Relaxed structures: Mg2Zn3SSe4

One point defect at a time was put into Mg2Zn3SSe4: Mg vacancy (site 2 of 2); S vacancy; Se vacancy (next to 4 Mg). The perfect cell has 40 atoms. Its lattice was held, and the atoms relaxed.

Mg2Zn3SSe4 (R3m), relaxed in r2SCAN+D3(BJ):
{"group": "R3m", "cell": {"a": 4.012, "c": 49.562}, "sites": [["Mg", "3a", 0, 0, 0.2024], ["Mg", "3a", 0, 0, 0.798], ["S", "3a", 0, 0, 0.951], ["Se", "3a", 0, 0, 0.1509], ["Se", "3a", 0, 0, 0.3475], ["Se", "3a", 0, 0, 0.555], ["Se", "3a", 0, 0, 0.7464], ["Zn", "3a", 0, 0, 0.3966], ["Zn", "3a", 0, 0, 0.6043], ["Zn", "3a", 0, 0, 0.9979]]}

A neutral Mg vacancy (site 2 of 2) in Mg2Zn3SSe4 (R3m), 40-atom cell, spin-polarized, relaxed in r2SCAN:
{"group": "R3m", "cell": {"a": 8.071, "c": 49.815}, "sites": [["Mg", "3a", 0, 0, 0.2026], ["Mg", "9b", 0.0021, 0.5011, 0.7979], ["Mg", "9b", 0.167, 0.3339, 0.5352], ["S", "3a", 0, 0, 0.9515], ["S", "9b", 0.1668, 0.3336, 0.2844], ["Se", "3a", 0, 0, 0.1512], ["Se", "3a", 0, 0, 0.3475], ["Se", "3a", 0, 0, 0.5548], ["Se", "3a", 0, 0, 0.7477], ["Se", "9b", 0.0007, 0.5004, 0.7461], ["Se", "9b", 0.0009, 0.5004, 0.5551], ["Se", "9b", 0.0012, 0.5006, 0.3478], ["Se", "9b", 0.1689, 0.3379, 0.4837], ["Zn", "3a", 0, 0, 0.3968], ["Zn", "3a", 0, 0, 0.6038], ["Zn", "3a", 0, 0, 0.9983], ["Zn", "9b", 0.0003, 0.5001, 0.6041], ["Zn", "9b", 0.0062, 0.5031, 0.3973], ["Zn", "9b", 0.1667, 0.3334, 0.3311]]}

A neutral Mg vacancy (site 2 of 2) in Mg2Zn3SSe4 (R3m), 40-atom cell, spin-polarized, relaxed in PBEsol (doubtful):
{"group": "R3m", "cell": {"a": 8.025, "c": 49.716}, "sites": [["Mg", "3a", 0, 0, 0.7972], ["Mg", "9b", 0.0013, 0.5007, 0.7989], ["Mg", "9b", 0.0036, 0.5018, 0.2017], ["S", "3a", 0, 0, 0.0485], ["S", "9b", 0.0004, 0.5002, 0.049], ["Se", "3a", 0, 0, 0.2501], ["Se", "3a", 0, 0, 0.4453], ["Se", "3a", 0, 0, 0.6525], ["Se", "3a", 0, 0, 0.8487], ["Se", "9b", 0.0252, 0.5126, 0.8502], ["Se", "9b", 0.1671, 0.3342, 0.9855], ["Se", "9b", 0.1675, 0.335, 0.5874], ["Se", "9b", 0.1676, 0.3352, 0.7779], ["Zn", "3a", 0, 0, 0.0018], ["Zn", "3a", 0, 0, 0.3962], ["Zn", "3a", 0, 0, 0.6031], ["Zn", "9b", 0.0006, 0.5003, 0.0024], ["Zn", "9b", 0.167, 0.334, 0.729], ["Zn", "9b", 0.1737, 0.3473, 0.9362]]}

A neutral Mg vacancy (site 2 of 2) in Mg2Zn3SSe4 (R3m), 40-atom cell, spin-polarized, relaxed in r2SCAN+D3(BJ):
{"group": "R3m", "cell": {"a": 8.025, "c": 49.562}, "sites": [["Mg", "3a", 0, 0, 0.2027], ["Mg", "9b", 0.0008, 0.5004, 0.7981], ["Mg", "9b", 0.1673, 0.3345, 0.5347], ["S", "3a", 0, 0, 0.9515], ["S", "9b", 0.1669, 0.3338, 0.2843], ["Se", "3a", 0, 0, 0.1513], ["Se", "3a", 0, 0, 0.3475], ["Se", "3a", 0, 0, 0.5545], ["Se", "3a", 0, 0, 0.749], ["Se", "9b", 0.001, 0.5005, 0.7462], ["Se", "9b", 0.0014, 0.5007, 0.5551], ["Se", "9b", 0.0014, 0.5007, 0.348], ["Se", "9b", 0.1724, 0.3448, 0.4833], ["Zn", "3a", 0, 0, 0.3969], ["Zn", "3a", 0, 0, 0.6036], ["Zn", "3a", 0, 0, 0.9984], ["Zn", "9b", 0.0006, 0.5003, 0.6041], ["Zn", "9b", 0.0093, 0.5046, 0.3975], ["Zn", "9b", 0.1669, 0.3338, 0.331]]}

A neutral S vacancy in Mg2Zn3SSe4 (R3m), 40-atom cell, relaxed in r2SCAN:
39
Lattice="4.0353 6.9893 0 8.0705 0 0 4.0353 2.3298 -16.605" pbc="T T T"
Se 9.811 8.312 -16.036
Se 8.028 4.682 -15.89
Se 12.017 4.703 -15.917
Se 14.038 8.205 -15.916
Zn 9.942 8.236 -13.573
Zn 12.023 4.704 -13.473
Zn 14.04 8.198 -13.473
Zn 8.007 4.693 -13.445
Se 11.977 7.06 -12.692
Se 5.973 3.54 -12.634
Se 10.024 3.528 -12.592
Se 7.989 7.031 -12.634
Mg 6.036 3.499 -10.06
Mg 8.057 6.999 -10.06
Mg 12.059 7.014 -10.109
Mg 10.078 3.499 -10.008
Se 6.014 5.845 -9.101
Se 4.04 2.325 -9.029
Se 8.047 2.328 -9.046
Se 10.076 5.843 -9.046
Mg 4.187 2.239 -6.464
Mg 8.071 2.275 -6.472
Mg 6.119 5.784 -6.539
Mg 10.138 5.852 -6.472
Se 2.076 1.131 -5.556
Se 4.093 4.621 -5.554
Se 8.126 4.628 -5.569
Se 6.162 1.102 -5.314
Zn 2.497 1.343 -3.205
Zn 4.12 4.151 -3.205
Zn 8.012 4.692 -3.136
Zn 6.516 0.896 -2.712
S 6.123 3.459 -2.38
S 10.109 3.478 -2.403
S 8.134 6.944 -2.381
Zn 7.733 0.189 -0.642
Zn 10.03 3.525 -0.003
Zn 6 3.623 -0.038
Zn 7.93 6.967 -0.039

A neutral S vacancy in Mg2Zn3SSe4 (R3m), 40-atom cell, relaxed in PBEsol:
39
Lattice="4.0125 6.9499 0 8.0251 0 0 4.0125 2.3166 -16.5719" pbc="T T T"
Se 9.748 8.269 -16.018
Se 7.986 4.654 -15.863
Se 11.951 4.672 -15.89
Se 13.965 8.161 -15.89
Zn 9.876 8.196 -13.567
Zn 11.95 4.683 -13.458
Zn 13.955 8.156 -13.458
Zn 7.959 4.669 -13.43
Se 11.899 7.028 -12.697
Se 5.934 3.524 -12.631
Se 9.964 3.512 -12.584
Se 7.939 6.996 -12.631
Mg 5.995 3.48 -10.057
Mg 8.007 6.964 -10.057
Mg 11.982 6.98 -10.115
Mg 10.018 3.48 -10
Se 5.97 5.818 -9.088
Se 4.013 2.314 -8.998
Se 7.994 2.316 -9.023
Se 10.014 5.815 -9.024
Mg 8.019 2.25 -6.454
Mg 6.095 5.745 -6.529
Mg 10.083 5.826 -6.454
Mg 4.173 2.222 -6.435
Se 2.066 1.119 -5.524
Se 4.075 4.598 -5.524
Se 8.089 4.594 -5.534
Se 6.129 1.092 -5.256
Zn 2.487 1.332 -3.183
Zn 4.101 4.128 -3.183
Zn 7.979 4.657 -3.113
Zn 6.473 0.893 -2.684
S 6.099 3.423 -2.369
S 10.054 3.46 -2.387
S 8.108 6.902 -2.369
Zn 7.702 0.185 -0.627
Zn 9.976 3.505 -0.007
Zn 5.967 3.601 -0.044
Zn 7.888 6.928 -0.044

A neutral S vacancy in Mg2Zn3SSe4 (R3m), 40-atom cell, relaxed in r2SCAN+D3(BJ):
39
Lattice="4.0123 6.9494 0 8.0245 0 0 4.0123 2.3165 -16.5208" pbc="T T T"
Zn 13.983 5.823 -16.519
Se 9.758 8.263 -15.966
Se 7.984 4.654 -15.807
Se 11.952 4.661 -15.84
Se 13.974 8.164 -15.84
Zn 9.883 8.191 -13.513
Zn 7.963 4.666 -13.374
Zn 11.954 4.675 -13.408
Zn 13.963 8.155 -13.408
Se 5.939 3.519 -12.569
Se 7.945 6.993 -12.569
Se 11.908 7.021 -12.641
Se 9.968 3.508 -12.524
Mg 11.989 6.975 -10.072
Mg 5.998 3.477 -10.01
Mg 10.022 3.478 -9.956
Mg 8.01 6.962 -10.01
Se 5.975 5.814 -9.059
Se 4.015 2.312 -8.968
Se 7.999 2.313 -9.001
Se 10.019 5.812 -9.001
Mg 6.08 5.753 -6.509
Mg 4.155 2.232 -6.415
Mg 8.02 2.26 -6.443
Mg 10.075 5.82 -6.444
Se 2.055 1.123 -5.517
Se 4.065 4.606 -5.517
Se 8.076 4.601 -5.54
Se 6.123 1.096 -5.28
Zn 2.457 1.327 -3.17
Zn 4.089 4.153 -3.169
Zn 7.97 4.662 -3.112
Zn 6.491 0.882 -2.715
S 6.088 3.429 -2.372
S 10.043 3.465 -2.385
S 8.097 6.908 -2.372
Zn 7.719 0.174 -0.659
Zn 5.971 3.594 -0.041
Zn 7.895 6.928 -0.041

A neutral Se vacancy (next to 4 Mg) in Mg2Zn3SSe4 (R3m), 40-atom cell, relaxed in r2SCAN:
{"group": "R3m", "cell": {"a": 8.071, "c": 49.815}, "sites": [["Mg", "3a", 0, 0, 0.1966], ["Mg", "3a", 0, 0, 0.7983], ["Mg", "9b", 0.0332, 0.5166, 0.8004], ["Mg", "9b", 0.1671, 0.3342, 0.5355], ["S", "3a", 0, 0, 0.9497], ["S", "9b", 0.0011, 0.5006, 0.951], ["Se", "3a", 0, 0, 0.349], ["Se", "3a", 0, 0, 0.5549], ["Se", "3a", 0, 0, 0.7464], ["Se", "9b", 0.0033, 0.5017, 0.1506], ["Se", "9b", 0.0039, 0.5019, 0.7481], ["Se", "9b", 0.1673, 0.3346, 0.6808], ["Se", "9b", 0.1708, 0.3416, 0.8868], ["Zn", "3a", 0, 0, 0.399], ["Zn", "3a", 0, 0, 0.6042], ["Zn", "3a", 0, 0, 0.997], ["Zn", "9b", 0.002, 0.501, 0.9981], ["Zn", "9b", 0.1676, 0.3352, 0.7302], ["Zn", "9b", 0.1683, 0.3365, 0.9366]]}

A neutral Se vacancy (next to 4 Mg) in Mg2Zn3SSe4 (R3m), 40-atom cell, relaxed in PBEsol:
{"group": "R3m", "cell": {"a": 8.025, "c": 49.716}, "sites": [["Mg", "3a", 0, 0, 0.202], ["Mg", "3a", 0, 0, 0.804], ["Mg", "9b", 0.0014, 0.5007, 0.7977], ["Mg", "9b", 0.1846, 0.3692, 0.5331], ["S", "3a", 0, 0, 0.0503], ["S", "9b", 0.1672, 0.3345, 0.3822], ["Se", "3a", 0, 0, 0.254], ["Se", "3a", 0, 0, 0.4446], ["Se", "3a", 0, 0, 0.6509], ["Se", "9b", 0.0015, 0.5007, 0.6526], ["Se", "9b", 0.01, 0.505, 0.4461], ["Se", "9b", 0.1687, 0.3374, 0.5855], ["Se", "9b", 0.1687, 0.3375, 0.1827], ["Zn", "3a", 0, 0, 0.0032], ["Zn", "3a", 0, 0, 0.3955], ["Zn", "3a", 0, 0, 0.6011], ["Zn", "9b", 0.0021, 0.501, 0.6034], ["Zn", "9b", 0.0034, 0.5017, 0.3965], ["Zn", "9b", 0.1677, 0.3354, 0.3352]]}

A neutral Se vacancy (next to 4 Mg) in Mg2Zn3SSe4 (R3m), 40-atom cell, relaxed in r2SCAN+D3(BJ):
{"group": "R3m", "cell": {"a": 8.025, "c": 49.562}, "sites": [["Mg", "3a", 0, 0, 0.1958], ["Mg", "3a", 0, 0, 0.7982], ["Mg", "9b", 0.0351, 0.5176, 0.8006], ["Mg", "9b", 0.1672, 0.3344, 0.5355], ["S", "3a", 0, 0, 0.9495], ["S", "9b", 0.0013, 0.5006, 0.951], ["Se", "3a", 0, 0, 0.3492], ["Se", "3a", 0, 0, 0.555], ["Se", "3a", 0, 0, 0.7463], ["Se", "9b", 0.0037, 0.5018, 0.1506], ["Se", "9b", 0.0042, 0.5021, 0.7483], ["Se", "9b", 0.1674, 0.3349, 0.6808], ["Se", "9b", 0.1714, 0.3429, 0.8867], ["Zn", "3a", 0, 0, 0.3992], ["Zn", "3a", 0, 0, 0.6043], ["Zn", "3a", 0, 0, 0.9968], ["Zn", "9b", 0.0023, 0.5011, 0.9982], ["Zn", "9b", 0.1677, 0.3354, 0.7302], ["Zn", "9b", 0.1684, 0.3368, 0.9365]]}
